Relaxed structures: ZnBi2Se4

Sheets with different numbers of (0001) layers were taken from layered ZnBi2Se4, stacked as in the bulk. Indices refer to the conventional cell of the ordered crystal (R-3m). Each sheet stands free in vacuum, and its atoms and in-plane lattice relaxed.

A sheet of ZnBi2Se4 (R-3m), 1 layer, relaxed in PBE+D3(BJ) (Quantum ESPRESSO):
7
Lattice="4.0244 0 0 -2.0122 3.4853 0 0 0 22.9543" pbc="T T F"
Se 0 0 6.473
Bi 2.012 1.162 8.089
Se 0 2.324 10.108
Zn 0 0 11.477
Se 2.012 1.162 12.846
Bi 0 2.324 14.865
Se 0 0 16.481

A sheet of ZnBi2Se4 (R-3m), 2 layers, relaxed in PBE+D3(BJ) (Quantum ESPRESSO):
14
Lattice="4.029 0 0 -2.0145 3.4892 0 0 0 35.4637" pbc="T T F"
Se 0 0 6.44
Bi 2.015 1.163 8.054
Se 0 2.326 10.072
Zn 0 0 11.438
Se 2.015 1.163 12.81
Bi 0 2.326 14.821
Se 0 0 16.44
Se 2.015 1.163 19.024
Bi 0 2.326 20.643
Se 0 0 22.653
Zn 2.015 1.163 24.026
Se 0 2.326 25.392
Bi 0 0 27.41
Se 2.015 1.163 29.024
